Relaxed structures: Ga2PAs

One point defect at a time was put into Ga2PAs: Ga vacancy; As vacancy; P interstitial. The perfect cell has 32 atoms. Its lattice was held, and the atoms relaxed.

A neutral P interstitial in Ga2PAs (P-4m2), 32-atom cell, spin-polarized, relaxed in PBEsol (VASP):
33
Lattice="5.5452 5.5475 -5.5475 5.5452 5.5475 5.5475 5.5452 -5.5475 5.5475" pbc="T T T"
Ga 6.891 3.902 -1.598
Ga 9.704 1.34 -1.31
Ga 9.655 6.811 -1.333
P 6.031 5.881 -0.872
As 2.783 2.728 0.045
As 8.227 2.728 0.039
P 11.05 5.553 0.043
P 11.05 11.038 0.043
Ga 9.672 4.202 1.327
Ga 6.823 1.311 1.435
Ga 12.397 1.341 1.396
Ga 12.445 6.812 1.416
Ga 9.698 9.612 1.354
Ga 4.118 3.904 1.681
P 11.048 2.867 2.633
As 2.781 -0.101 2.707
P 11.014 8.154 2.689
As 8.275 -0.097 2.761
P 5.54 2.608 2.942
As 13.774 5.448 2.924
As 8.279 5.451 2.872
P 5.506 -2.68 3
Ga 9.684 1.48 3.892
Ga 12.31 4.082 4.231
Ga 9.732 6.857 4.197
Ga 6.881 -1.346 4.306
Ga 6.856 4.064 4.278
As 8.361 2.655 5.581
As 13.739 2.655 5.597
P 11.051 5.5 5.589
P 10.529 0.332 6.499
Ga 9.791 4.081 6.948
Ga 12.416 1.483 7.289
